Relaxed structures: MoSiC2

The amount of N in MoSiC2 was varied, by putting it in place of one C atom (next to 1 Mo and 3 Si) in cells of 32 and 8 atoms. In each cell the atoms and the lattice relaxed.

N substituting for C (next to 1 Mo and 3 Si) in MoSiC2 (P63mc), 6.25% N, relaxed in r2SCAN (VASP):
{"group": "P3m1", "cell": {"a": 6.163, "c": 11.218}, "sites": [["C", "1a", 0, 0, 0.9926], ["C", "1b", "1/3", "2/3", 0.7651], ["C", "1c", "2/3", "1/3", 0.264], ["C", "3d", 0.1648, 0.3296, 0.2679], ["C", "3d", 0.3225, 0.1613, 0.7686], ["C", "3d", 0.5001, 0.0002, 0.9908], ["C", "3d", 0.5003, 0.0006, 0.4896], ["Mo", "1a", 0, 0, 0.1801], ["Mo", "1a", 0, 0, 0.6765], ["Mo", "3d", 0.004, 0.502, 0.1803], ["Mo", "3d", 0.5029, 0.0058, 0.6814], ["N", "1a", 0, 0, 0.4813], ["Si", "1b", "1/3", "2/3", 0.94], ["Si", "1c", "2/3", "1/3", 0.4383], ["Si", "3d", 0.1676, 0.3352, 0.4374], ["Si", "3d", 0.332, 0.166, 0.9408]]}

N substituting for C (next to 1 Mo and 3 Si) in MoSiC2 (P63mc), 6.25% N, relaxed in PBE (VASP):
{"group": "P3m1", "cell": {"a": 6.173, "c": 11.282}, "sites": [["C", "1a", 0, 0, 0.9935], ["C", "1b", "1/3", "2/3", 0.7648], ["C", "1c", "2/3", "1/3", 0.2648], ["C", "3d", 0.1655, 0.3311, 0.2678], ["C", "3d", 0.3212, 0.1606, 0.7688], ["C", "3d", 0.5, 0, 0.9911], ["C", "3d", 0.5002, 0.0004, 0.4907], ["Mo", "1a", 0, 0, 0.1797], ["Mo", "1a", 0, 0, 0.6756], ["Mo", "3d", 0.0027, 0.5014, 0.1794], ["Mo", "3d", 0.5034, 0.0068, 0.6808], ["N", "1a", 0, 0, 0.4817], ["Si", "1b", "1/3", "2/3", 0.9395], ["Si", "1c", "2/3", "1/3", 0.4386], ["Si", "3d", 0.1678, 0.3356, 0.4372], ["Si", "3d", 0.3318, 0.1659, 0.9408]]}

N substituting for C (next to 1 Mo and 3 Si) in MoSiC2 (P63mc), 25% N, relaxed in r2SCAN (VASP):
8
Lattice="3.0106 0 0 -1.5053 2.6073 0 0 0 11.462" pbc="T T T"
Mo 0 0 2.034
C 0 1.738 3.123
Si 0 1.738 4.936
N 0 0 5.531
Mo 0 0 7.785
C 1.505 0.869 8.866
Si 1.505 0.869 10.797
C 0 0 11.395

N substituting for C (next to 1 Mo and 3 Si) in MoSiC2 (P63mc), 25% N, relaxed in PBE (VASP):
8
Lattice="3.0183 0 0 -1.5091 2.6139 0 0 0 11.521" pbc="T T T"
Mo 0 0 2.037
C 0 1.743 3.137
Si 0 1.743 4.959
N 0 0 5.577
Mo 0 0 7.822
C 1.509 0.871 8.908
Si 1.509 0.871 10.849
C 0 0 11.459
